Relaxed structures: BSe

Sheets with different numbers of (010) layers were taken from layered BSe, stacked as in the bulk. Each sheet stands free in vacuum, and its atoms and in-plane lattice relaxed.

BSe (Fmm2), relaxed in rVV10 (our DFT code):
{"group": "Fmm2", "cell": {"a": 3.281, "b": 14.461, "c": 5.671}, "sites": [["B", "8c", 0, 0.0591, 0.0001], ["Se", "8c", 0, 0.125, 0.6665]]}

A sheet of BSe (Fmm2), 1 layer, relaxed in HSE06+D3 (VASP):
4
Lattice="3.2193 -0.0029 0 -1.6071 2.7895 0 0 0 16.6167" pbc="T T F"
Se 1.61 0.928 6.526
B 0 0 7.452
B 0 0 9.164
Se 1.61 0.928 10.091

A sheet of BSe (Fmm2), 1 layer, relaxed in rVV10 (our DFT code):
4
Lattice="3.2748 -0.003 0 -1.6349 2.8376 0 0 0 16.6167" pbc="T T F"
Se 1.638 0.944 6.499
B 0 0 7.453
B 0 0 9.163
Se 1.638 0.944 10.118

A sheet of BSe (Fmm2), 1 layer, relaxed in r2SCAN+D3(BJ) (our DFT code):
4
Lattice="3.2344 -0.0029 0 -1.6146 2.8025 0 0 0 16.6167" pbc="T T F"
Se 1.618 0.932 6.518
B 0 0 7.454
B 0 0 9.163
Se 1.618 0.932 10.098

A sheet of BSe (Fmm2), 1 layer, relaxed in LDA (CP2K):
4
Lattice="3.2049 -0.0029 0 -1.5999 2.7769 0 0 0 16.6167" pbc="T T F"
Se 1.603 0.924 6.523
B 0 0 7.46
B 0 0 9.157
Se 1.603 0.924 10.094

A sheet of BSe (Fmm2), 2 layers, relaxed in rVV10 (our DFT code):
8
Lattice="3.2749 -0.0016 0 -1.6337 2.8383 0 0 0 23.8485" pbc="T T F"
Se 1.638 0.945 6.483
B 0 0 7.438
B 0 0 9.147
Se 1.638 0.945 10.101
Se -0.816 2.365 13.747
B 0.821 1.418 14.702
B 0.82 1.419 16.411
Se -0.816 2.365 17.365

A sheet of BSe (Fmm2), 2 layers, relaxed in LDA (CP2K):
8
Lattice="3.2058 -0.0018 0 -1.5995 2.7783 0 0 0 23.8485" pbc="T T F"
Se 1.604 0.925 6.546
B 0 0 7.483
B 0 0 9.179
Se 1.604 0.925 10.116
Se -0.799 2.315 13.732
B 0.803 1.388 14.669
B 0.803 1.388 16.366
Se -0.799 2.315 17.303

A sheet of BSe (Fmm2), 3 layers, relaxed in HSE06+D3 (VASP):
12
Lattice="3.2176 -0.0021 0 -1.6056 2.7884 0 0 0 31.0803" pbc="T T F"
Se 1.618 0.924 6.344
B -1.598 2.784 7.271
B -1.597 2.784 8.982
Se 1.618 0.924 9.908
Se -0.818 2.333 13.759
B 0.79 1.402 14.685
B 0.79 1.402 16.395
Se -0.818 2.333 17.321
Se 1.618 0.924 21.172
B -1.597 2.784 22.098
B -1.598 2.784 23.809
Se 1.618 0.924 24.736

A sheet of BSe (Fmm2), 3 layers, relaxed in rVV10 (our DFT code):
12
Lattice="3.275 -0.0011 0 -1.6334 2.8386 0 0 0 31.0803" pbc="T T F"
Se 1.638 0.946 6.474
B 3.274 -0.001 7.429
B 0 0 9.138
Se 1.638 0.946 10.092
Se -0.815 2.365 13.732
B 0.822 1.418 14.686
B 0.822 1.418 16.394
Se -0.815 2.365 17.348
Se 1.638 0.946 20.988
B 0 0 21.943
B 3.274 -0.001 23.652
Se 1.638 0.946 24.606

A sheet of BSe (Fmm2), 3 layers, relaxed in r2SCAN+D3(BJ) (our DFT code):
12
Lattice="3.2325 -0.0014 0 -1.6124 2.8016 0 0 0 31.0803" pbc="T T F"
Se 1.62 0.932 6.486
B -1.61 2.8 7.422
B -1.609 2.8 9.13
Se 1.62 0.932 10.065
Se -0.811 2.338 13.752
B 0.805 1.403 14.686
B 0.805 1.403 16.394
Se -0.811 2.338 17.328
Se 1.62 0.932 21.016
B -1.609 2.8 21.951
B -1.61 2.8 23.659
Se 1.62 0.932 24.594

A sheet of BSe (Fmm2), 3 layers, relaxed in LDA (CP2K):
12
Lattice="3.2061 -0.0015 0 -1.5993 2.7787 0 0 0 31.0803" pbc="T T F"
Se 1.613 0.92 6.55
B -1.591 2.774 7.487
B -1.59 2.773 9.183
Se 1.613 0.92 10.12
Se -0.817 2.326 13.755
B 0.786 1.399 14.692
B 0.786 1.399 16.388
Se -0.817 2.326 17.325
Se 1.613 0.92 20.96
B -1.59 2.773 21.897
B -1.591 2.774 23.594
Se 1.613 0.92 24.53

A sheet of BSe (Fmm2), 4 layers, relaxed in HSE06+D3 (VASP):
16
Lattice="3.2174 -0.002 0 -1.6054 2.7883 0 0 0 38.3121" pbc="T T F"
Se 1.597 0.936 6.265
B 3.204 0.006 7.192
B 3.205 0.005 8.903
Se 1.597 0.936 9.829
Se -0.789 2.316 13.672
B 0.819 1.386 14.598
B 0.819 1.386 16.308
Se -0.789 2.316 17.234
Se 1.622 0.921 21.078
B -1.593 2.781 22.004
B -1.593 2.781 23.714
Se 1.622 0.921 24.64
Se -0.815 2.331 28.483
B 0.793 1.401 29.409
B 0.793 1.401 31.12
Se -0.815 2.331 32.047

A sheet of BSe (Fmm2), 4 layers, relaxed in rVV10 (our DFT code):
16
Lattice="3.2753 -0.0008 0 -1.6332 2.839 0 0 0 38.3121" pbc="T T F"
Se 1.64 0.945 6.479
B -1.632 2.838 7.433
B -1.631 2.838 9.143
Se 1.64 0.945 10.097
Se -0.817 2.367 13.728
B 0.819 1.42 14.682
B 0.819 1.42 16.391
Se -0.817 2.367 17.345
Se 1.637 0.947 20.967
B 3.274 0 21.922
B 3.274 0 23.63
Se 1.637 0.947 24.584
Se -0.814 2.365 28.215
B 0.823 1.418 29.17
B 0.823 1.418 30.879
Se -0.814 2.365 31.833

A sheet of BSe (Fmm2), 4 layers, relaxed in r2SCAN+D3(BJ) (our DFT code):
16
Lattice="3.2322 -0.0012 0 -1.6121 2.8015 0 0 0 38.3121" pbc="T T F"
Se 1.613 0.935 6.476
B 3.228 0.001 7.411
B 3.229 0.001 9.119
Se 1.613 0.935 10.054
Se -0.801 2.332 13.732
B 0.814 1.398 14.666
B 0.814 1.398 16.374
Se -0.802 2.333 17.308
Se 1.621 0.931 21.004
B -1.608 2.799 21.938
B -1.608 2.799 23.646
Se 1.621 0.931 24.58
Se -0.809 2.337 28.258
B 0.807 1.402 29.193
B 0.806 1.402 30.901
Se -0.809 2.337 31.836

A sheet of BSe (Fmm2), 4 layers, relaxed in LDA (CP2K):
16
Lattice="3.2062 -0.0013 0 -1.5992 2.7789 0 0 0 38.3121" pbc="T T F"
Se 1.593 0.932 6.563
B 3.195 0.005 7.5
B 3.195 0.005 9.197
Se 1.593 0.932 10.133
Se -0.787 2.309 13.756
B 0.815 1.382 14.693
B 0.815 1.382 16.389
Se -0.788 2.309 17.325
Se 1.615 0.919 20.987
B -1.588 2.772 21.923
B -1.588 2.772 23.619
Se 1.615 0.919 24.556
Se -0.81 2.322 28.179
B 0.793 1.395 29.115
B 0.792 1.395 30.812
Se -0.81 2.322 31.749
